Relaxed structures: Hf4NbC5

Films of Hf4NbC5 with (100) faces were cut to different thicknesses. Each has the bulk's composition, and bare surfaces. Indices refer to the conventional cell of the ordered crystal (I4/m). On the cubic axes of the simpler crystal in which Nb and Hf aren't told apart, (100) is of the type {310}. The in-plane lattice was held at the bulk's, and all atoms relaxed.

The (100) surface of Hf4NbC5 (I4/m), 3.6 Å film, relaxed in r2SCAN:
10
Lattice="4.6068 0 0 0 7.2778 0 0 0 15.9443" pbc="T T F"
C 0 0.216 6.392
Hf 2.303 0.215 6.432
C 2.303 5.764 7.745
Hf 0 5.764 7.796
C 0 3.639 7.972
Nb 2.303 3.639 7.972
Hf 0 1.514 8.149
C 2.303 1.514 8.2
Hf 2.303 7.062 9.512
C 0 7.062 9.552

The (100) surface of Hf4NbC5 (I4/m), 3.6 Å film, relaxed in PBEsol:
10
Lattice="4.5744 0 0 0 7.2266 0 0 0 15.9443" pbc="T T F"
C 0 0.29 6.415
Hf 2.287 0.292 6.456
Hf 0 5.725 7.73
C 2.287 5.723 7.663
C 0 3.613 7.972
Nb 2.287 3.613 7.972
Hf 0 1.501 8.214
C 2.287 1.504 8.281
C 0 6.937 9.529
Hf 2.287 6.935 9.489

The (100) surface of Hf4NbC5 (I4/m), 7.2 Å film, relaxed in r2SCAN:
20
Lattice="4.6068 0 0 0 7.2778 0 0 0 19.5569" pbc="T T F"
C 0 0.512 6.5
Hf 2.303 0.49 6.542
C 2.303 5.727 7.249
Hf 0 5.76 7.325
C 0 3.676 8.027
Nb 2.303 3.727 8.148
Hf 0 1.499 8.503
C 2.303 1.468 8.511
C 0 6.567 9.439
Hf 2.303 6.603 9.411
Hf 0 4.314 10.146
C 2.303 4.349 10.118
C 0 2.171 11.046
Hf 2.303 2.14 11.054
Nb 0 7.19 11.409
C 2.303 7.241 11.53
Hf 2.303 5.157 12.232
C 0 5.19 12.308
Hf 0 3.149 13.014
C 2.303 3.127 13.057

The (100) surface of Hf4NbC5 (I4/m), 7.2 Å film, relaxed in PBEsol:
20
Lattice="4.5744 0 0 0 7.2266 0 0 0 19.5569" pbc="T T F"
C 0 0.529 6.531
Hf 2.287 0.523 6.584
Hf 0 5.735 7.346
C 2.287 5.702 7.262
C 0 3.653 8.017
Nb 2.287 3.703 8.145
Hf 0 1.492 8.56
C 2.287 1.467 8.561
C 0 6.52 9.443
Hf 2.287 6.548 9.419
Hf 0 4.292 10.138
C 2.287 4.32 10.114
C 0 2.147 10.996
Hf 2.287 2.121 10.997
Nb 0 7.137 11.412
C 2.287 7.187 11.54
Hf 2.287 5.105 12.211
C 0 5.138 12.295
Hf 0 3.091 12.973
C 2.287 3.085 13.026

The (100) surface of Hf4NbC5 (I4/m), 10.8 Å film, relaxed in r2SCAN:
30
Lattice="4.6068 0 0 0 7.2778 0 0 0 23.1696" pbc="T T F"
C 0 0.54 6.489
Hf 2.303 0.532 6.553
C 2.303 5.771 7.266
Hf 0 5.805 7.352
C 0 3.7 7.991
Nb 2.303 3.763 8.116
Hf 0 1.504 8.55
C 2.303 1.482 8.548
C 0 6.567 9.434
Hf 2.303 6.597 9.459
C 2.303 4.369 10.094
Hf 0 4.377 10.181
C 0 2.158 10.84
Hf 2.303 2.169 10.847
Nb 0 0 11.585
C 2.303 0 11.585
C 0 5.12 12.329
Hf 2.303 5.109 12.323
Hf 0 2.901 12.989
C 2.303 2.909 13.075
C 0 0.71 13.736
Hf 2.303 0.681 13.71
Hf 0 5.774 14.62
C 2.303 5.796 14.622
Nb 2.303 3.515 15.054
C 0 3.578 15.179
Hf 0 1.473 15.817
C 2.303 1.507 15.904
Hf 2.303 6.746 16.616
C 0 6.738 16.68

The (100) surface of Hf4NbC5 (I4/m), 10.8 Å film, relaxed in PBEsol:
30
Lattice="4.5744 0 0 0 7.2266 0 0 0 23.1696" pbc="T T F"
C 0 0.549 6.523
Hf 2.287 0.548 6.589
C 2.287 5.735 7.284
Hf 0 5.767 7.378
C 0 3.672 8.005
Nb 2.287 3.73 8.134
Hf 0 1.491 8.587
C 2.287 1.474 8.578
C 0 6.523 9.448
Hf 2.287 6.55 9.47
C 2.287 4.341 10.107
Hf 0 4.349 10.188
C 0 2.142 10.843
Hf 2.287 2.156 10.852
Nb 0 0 11.585
C 2.287 0 11.585
C 0 5.085 12.326
Hf 2.287 5.071 12.317
Hf 0 2.877 12.981
C 2.287 2.886 13.063
C 0 0.704 13.721
Hf 2.287 0.676 13.699
Hf 0 5.736 14.583
C 2.287 5.752 14.592
Nb 2.287 3.496 15.035
C 0 3.554 15.164
Hf 0 1.459 15.791
C 2.287 1.492 15.886
C 0 6.677 16.647
Hf 2.287 6.679 16.581

The (100) surface of Hf4NbC5 (I4/m), 14.5 Å film, relaxed in r2SCAN:
40
Lattice="4.6068 0 0 0 7.2778 0 0 0 26.7822" pbc="T T F"
C 0 0.529 6.47
Hf 2.303 0.514 6.531
Hf 0 5.797 7.342
C 2.303 5.761 7.26
C 0 3.692 7.971
Nb 2.303 3.755 8.094
Hf 0 1.502 8.532
C 2.303 1.476 8.521
C 0 6.565 9.421
Hf 2.303 6.597 9.45
C 2.303 4.36 10.067
Hf 0 4.365 10.174
C 0 2.154 10.83
Hf 2.303 2.17 10.865
Nb 0 0.023 11.562
C 2.303 0.012 11.566
C 0 5.114 12.303
Hf 2.303 5.098 12.324
Hf 0 2.905 13.03
C 2.303 2.91 13.042
C 0 0.729 13.74
Hf 2.303 0.734 13.752
Hf 0 5.819 14.458
C 2.303 5.802 14.479
C 0 3.627 15.216
Nb 2.303 3.616 15.221
Hf 0 1.469 15.917
C 2.303 1.485 15.953
Hf 2.303 6.552 16.609
C 0 6.557 16.715
Hf 0 4.32 17.333
C 2.303 4.351 17.361
Hf 2.303 2.137 18.251
C 0 2.163 18.262
Nb 0 7.162 18.689
C 2.303 7.224 18.811
Hf 2.303 5.12 19.44
C 0 5.156 19.522
Hf 0 3.125 20.251
C 2.303 3.11 20.312

The (100) surface of Hf4NbC5 (I4/m), 14.5 Å film, relaxed in PBEsol:
40
Lattice="4.5744 0 0 0 7.2266 0 0 0 26.7822" pbc="T T F"
C 0 0.541 6.519
Hf 2.287 0.537 6.582
C 2.287 5.73 7.29
Hf 0 5.762 7.382
C 0 3.665 7.995
Nb 2.287 3.723 8.124
Hf 0 1.489 8.588
C 2.287 1.47 8.57
C 0 6.521 9.449
Hf 2.287 6.55 9.473
C 2.287 4.332 10.095
Hf 0 4.338 10.191
C 0 2.14 10.845
Hf 2.287 2.157 10.877
Nb 0 0.016 11.582
C 2.287 0.01 11.583
C 0 5.082 12.306
Hf 2.287 5.061 12.325
Hf 0 2.886 13.031
C 2.287 2.89 13.049
C 0 0.723 13.734
Hf 2.287 0.728 13.751
Hf 0 5.779 14.457
C 2.287 5.758 14.476
C 0 3.603 15.199
Nb 2.287 3.598 15.2
Hf 0 1.456 15.906
C 2.287 1.473 15.937
Hf 2.287 6.501 16.591
C 0 6.508 16.687
Hf 0 4.29 17.309
C 2.287 4.319 17.334
C 0 2.143 18.212
Hf 2.287 2.124 18.194
Nb 0 7.117 18.658
C 2.287 7.175 18.787
Hf 2.287 5.078 19.401
C 0 5.11 19.492
Hf 0 3.077 20.201
C 2.287 3.073 20.263
